Relaxed structures: Mo4Rh5Zn

Films of Mo4Rh5Zn with (110) faces were cut to different thicknesses. Each has the bulk's composition, and bare surfaces. The in-plane lattice was held at the bulk's, and all atoms relaxed.

Mo4Rh5Zn (P4/mmm), relaxed in PBEsol:
{"group": "P4/mmm", "cell": {"a": 2.74, "c": 18.726}, "sites": [["Mo", "2g", 0, 0, 0.1027], ["Mo", "2g", 0, 0, 0.308], ["Rh", "1c", 0.5, 0.5, 0], ["Rh", "2h", 0.5, 0.5, 0.2043], ["Rh", "2h", 0.5, 0.5, 0.405], ["Zn", "1b", 0, 0, 0.5]]}

The (110) surface of Mo4Rh5Zn (P4/mmm), 3.9 Å film, relaxed in r2SCAN:
20
Lattice="18.802 0 0 0 3.8961 0 0 0 14.9373" pbc="T T F"
Zn 9.401 1.948 6.289
Rh 7.761 0 6.495
Rh 11.041 0 6.495
Rh 0 0 6.617
Rh 4.006 0 6.607
Rh 14.796 0 6.607
Mo 1.991 1.948 6.703
Mo 5.957 1.948 6.658
Mo 12.845 1.948 6.658
Mo 16.811 1.948 6.703
Mo 1.991 0 8.234
Mo 16.811 0 8.234
Mo 5.957 0 8.28
Mo 12.845 0 8.28
Rh 0 1.948 8.321
Rh 4.006 1.948 8.33
Rh 14.796 1.948 8.33
Rh 7.761 1.948 8.443
Rh 11.041 1.948 8.443
Zn 9.401 0 8.648

The (110) surface of Mo4Rh5Zn (P4/mmm), 3.9 Å film, relaxed in PBEsol:
20
Lattice="18.7259 0 0 0 3.8746 0 0 0 14.9373" pbc="T T F"
Zn 9.363 1.937 6.285
Rh 7.72 0 6.506
Rh 11.006 0 6.506
Rh 0 0 6.623
Rh 3.977 0 6.614
Rh 14.749 0 6.614
Mo 1.978 1.937 6.696
Mo 5.923 1.937 6.655
Mo 12.803 1.937 6.655
Mo 16.748 1.937 6.696
Mo 1.978 0 8.241
Mo 16.748 0 8.241
Mo 5.923 0 8.283
Mo 12.803 0 8.283
Rh 0 1.937 8.315
Rh 3.977 1.937 8.323
Rh 14.749 1.937 8.323
Rh 7.72 1.937 8.431
Rh 11.006 1.937 8.431
Zn 9.363 0 8.652

The (110) surface of Mo4Rh5Zn (P4/mmm), 5.8 Å film, relaxed in r2SCAN:
30
Lattice="18.802 0 0 0 3.8961 0 0 0 16.8746" pbc="T T F"
Zn 9.401 1.948 6.288
Rh 7.595 0 6.454
Rh 11.207 0 6.454
Rh 0 0 6.592
Rh 3.859 0 6.599
Rh 14.943 0 6.599
Mo 1.947 1.948 6.61
Mo 5.885 1.948 6.61
Mo 12.917 1.948 6.61
Mo 16.855 1.948 6.61
Mo 1.946 0 8.437
Mo 5.801 0 8.437
Zn 9.401 0 8.437
Mo 13.001 0 8.437
Mo 16.856 0 8.437
Rh 0 1.948 8.437
Rh 3.879 1.948 8.437
Rh 7.692 1.948 8.437
Rh 11.11 1.948 8.437
Rh 14.923 1.948 8.437
Rh 0 0 10.282
Rh 3.859 0 10.276
Rh 14.943 0 10.276
Mo 1.947 1.948 10.264
Mo 5.885 1.948 10.264
Mo 12.917 1.948 10.264
Mo 16.855 1.948 10.264
Rh 7.595 0 10.421
Rh 11.207 0 10.421
Zn 9.401 1.948 10.587

The (110) surface of Mo4Rh5Zn (P4/mmm), 5.8 Å film, relaxed in PBEsol:
30
Lattice="18.7259 0 0 0 3.8746 0 0 0 16.8746" pbc="T T F"
Zn 9.363 1.937 6.307
Rh 7.557 0 6.478
Rh 11.169 0 6.478
Rh 0 0 6.6
Rh 3.832 0 6.607
Rh 14.894 0 6.607
Mo 1.935 1.937 6.609
Mo 5.838 1.937 6.611
Mo 12.888 1.937 6.611
Mo 16.791 1.937 6.609
Mo 1.931 0 8.437
Mo 5.763 0 8.437
Zn 9.363 0 8.437
Mo 12.962 0 8.437
Mo 16.795 0 8.437
Rh 0 1.937 8.437
Rh 3.853 1.937 8.437
Rh 7.638 1.937 8.437
Rh 11.088 1.937 8.437
Rh 14.872 1.937 8.437
Rh 0 0 10.274
Rh 3.832 0 10.268
Rh 14.894 0 10.268
Mo 1.935 1.937 10.265
Mo 5.838 1.937 10.263
Mo 12.888 1.937 10.263
Mo 16.791 1.937 10.265
Rh 7.557 0 10.396
Rh 11.169 0 10.396
Zn 9.363 1.937 10.568

The (110) surface of Mo4Rh5Zn (P4/mmm), 7.7 Å film, relaxed in r2SCAN:
40
Lattice="18.802 0 0 0 3.8961 0 0 0 18.8119" pbc="T T F"
Zn 9.401 1.948 6.21
Rh 7.618 0 6.397
Rh 11.184 0 6.397
Rh 0 0 6.621
Rh 3.964 0 6.596
Rh 14.838 0 6.596
Mo 1.955 1.948 6.702
Mo 5.896 1.948 6.673
Mo 12.906 1.948 6.673
Mo 16.847 1.948 6.702
Mo 1.972 0 8.333
Zn 9.401 0 8.294
Mo 16.83 0 8.333
Mo 5.876 0 8.401
Mo 12.926 0 8.401
Rh 0 1.948 8.435
Rh 3.944 1.948 8.437
Rh 7.759 1.948 8.406
Rh 11.043 1.948 8.406
Rh 14.858 1.948 8.437
Rh 0 0 10.377
Rh 3.944 0 10.375
Rh 7.759 0 10.406
Rh 11.043 0 10.406
Rh 14.858 0 10.375
Mo 5.876 1.948 10.411
Mo 12.926 1.948 10.411
Mo 1.972 1.948 10.479
Zn 9.401 1.948 10.518
Mo 16.83 1.948 10.479
Mo 1.955 0 12.11
Mo 5.896 0 12.139
Mo 12.906 0 12.139
Mo 16.847 0 12.11
Rh 0 1.948 12.191
Rh 3.964 1.948 12.216
Rh 14.838 1.948 12.216
Rh 7.618 1.948 12.415
Rh 11.184 1.948 12.415
Zn 9.401 0 12.602

The (110) surface of Mo4Rh5Zn (P4/mmm), 7.7 Å film, relaxed in PBEsol:
40
Lattice="18.7259 0 0 0 3.8746 0 0 0 18.8119" pbc="T T F"
Zn 9.363 1.937 6.239
Rh 7.572 0 6.427
Rh 11.154 0 6.427
Rh 0 0 6.633
Rh 3.927 0 6.61
Rh 14.799 0 6.61
Mo 1.941 1.937 6.701
Mo 5.85 1.937 6.673
Mo 12.876 1.937 6.673
Mo 16.785 1.937 6.701
Zn 9.363 0 8.31
Mo 1.957 0 8.352
Mo 5.836 0 8.414
Mo 12.89 0 8.414
Mo 16.769 0 8.352
Rh 0 1.937 8.442
Rh 3.912 1.937 8.443
Rh 7.704 1.937 8.413
Rh 11.022 1.937 8.413
Rh 14.814 1.937 8.443
Rh 0 0 10.37
Rh 3.912 0 10.369
Rh 7.704 0 10.399
Rh 11.022 0 10.399
Rh 14.814 0 10.369
Mo 5.836 1.937 10.398
Mo 12.89 1.937 10.398
Mo 1.957 1.937 10.46
Zn 9.363 1.937 10.502
Mo 16.769 1.937 10.46
Mo 1.941 0 12.111
Mo 5.85 0 12.139
Mo 12.876 0 12.139
Mo 16.785 0 12.111
Rh 0 1.937 12.179
Rh 3.927 1.937 12.202
Rh 14.799 1.937 12.202
Rh 7.572 1.937 12.385
Rh 11.154 1.937 12.385
Zn 9.363 0 12.573
